Relaxed structures: Sn6C5Ge

The amount of N in Sn6C5Ge was varied, by putting it in place of one C atom (site 2 of 5) in cells of 36 and 12 atoms. In each cell the atoms and the lattice relaxed.

N substituting for C (site 2 of 5) in Sn6C5Ge (P3m1), 6.67% N, relaxed in rev-vdW-DF2 (VASP):
{"group": "P31m", "cell": {"a": 6.338, "c": 18.733}, "sites": [["C", "1a", 0, 0, 0.0308], ["C", "2b", "1/3", "2/3", 0.0307], ["C", "2b", "1/3", "2/3", 0.7197], ["C", "3c", 0, 0.3317, 0.5638], ["C", "3c", 0, 0.3342, 0.1857], ["C", "3c", 0, 0.6665, 0.8747], ["Ge", "3c", 0, 0.6604, 0.3811], ["N", "1a", 0, 0, 0.7207], ["Sn", "1a", 0, 0, 0.1484], ["Sn", "1a", 0, 0, 0.8384], ["Sn", "2b", "1/3", "2/3", 0.1484], ["Sn", "2b", "1/3", "2/3", 0.8374], ["Sn", "3c", 0, 0.3261, 0.3038], ["Sn", "3c", 0, 0.3353, 0.6815], ["Sn", "3c", 0, 0.6657, 0.5257], ["Sn", "3c", 0, 0.6666, 0.993]]}

N substituting for C (site 2 of 5) in Sn6C5Ge (P3m1), 20% N, relaxed in rev-vdW-DF2 (VASP):
12
Lattice="3.6464 0 0 -1.8232 3.1578 0 0 0 19.0936" pbc="T T T"
C 0 2.105 0.531
Sn 0 2.105 2.747
C 1.823 1.053 3.439
Sn 1.823 1.053 5.673
Ge 0 0 7.268
Sn 0 0 10.141
C 1.823 1.053 10.895
Sn 1.823 1.053 13.092
N 0 2.105 13.837
Sn 0 2.105 16.015
C 0 0 16.699
Sn 0 0 18.926
